Sc2ZrZn (P4mm)

The starting structure is a calculated one from the Alexandria database (agm003184610).

Method
We optimised the atoms and lattice with plane-wave r2SCAN in our DFT code, keeping the symmetry. For comparison we relaxed it with PBEsol (our DFT code).

Computing times, on virtual CPUs of a shared AMD EPYC server
Method | k-points | One run
r2SCAN (our DFT code) | 12×12×5 | 38 s on 1 CPU
PBEsol (our DFT code) | 12×12×5 | 34 s on 1 CPU
r2SCAN+SOC (our DFT code) | 12×12×5 | 63 s on 1 CPU
HSE06 (our DFT code) | 10×10×4 | 42 s on 4 CPUs
One run is the wall time to compute the 4-atom cell from scratch, at fixed geometry with those k-points, plus any analysis of its bands, orbitals and charges, which differs between methods.

The plasma energy is the unscreened one, from the bands' slopes on the Fermi surface, which was sampled on a fine grid of its own, and not on the k-mesh. It is not the plasmon's energy, which is shifted by transitions between bands. Among metals that have been measured, Drude fits to optical data mostly come within 10% of such values for simple and noble metals. They are up to about 40% lower for transition metals and their compounds, and lower still for strongly correlated ones. The mean over directions is a root mean square. The resistivity is only the part that phonons cause in a perfect, ordered crystal, by the Boltzmann equation with harmonic phonons and no thermal expansion. In tests, half of 74 compounds measured 1.1 to 2 times r2SCAN's value, or 1.2 to 2.1 times PBEsol's, in part from their defects. A quarter measured more, carbides often several times as much, and a few about a third less than was computed. With a mean free path under about 3 nm a real metal's resistivity begins to saturate. That is left out, and may be why PBEsol puts titanium's and vanadium's about 25% high. Vanadium's is 60% high in r2SCAN, which makes its coupling too strong. The mean over directions is the inverse of the mean conductivity, and is near a polycrystal's value.

Structure
data_Sc2ZrZn
_symmetry_space_group_name_H-M 'P4mm'
_symmetry_Int_Tables_number 99
_cell_length_a 3.268
_cell_length_b 3.268
_cell_length_c 8.109
_cell_angle_alpha 90
_cell_angle_beta 90
_cell_angle_gamma 90
loop_
_atom_site_label
_atom_site_fract_x
_atom_site_fract_y
_atom_site_fract_z
Sc1 0 0 0.9945
Sc2 0.5 0.5 0.2987
Zn1 0.5 0.5 0.7867
Zr1 0 0 0.5642

Properties
Property | r2SCAN | PBEsol
Formation energy (eV/atom) | −0.159 | −0.140
Volume per atom (Å³) | 21.65 | 20.71
Resistivity from phonons at 300 K (mean over directions), in μΩ cm | 92.0 | 96.9
Drude plasma energy (mean over directions), in eV | 2.57 | 2.86

It has no band gap in r2SCAN, and the states at the Fermi level are mainly Sc d and Zr d. It has none in HSE06 either. LDA in the program GPAW has no result, as it didn't converge within the allowed steps. TM in the program VASP has no result, as its relaxation didn't settle in 14 steps.

Stability
At 0 K, r2SCAN finds no imaginary vibration in a supercell of 128 atoms, though the machine-learned potential MACE-MPA-0 finds a vibration that is very soft or unstable.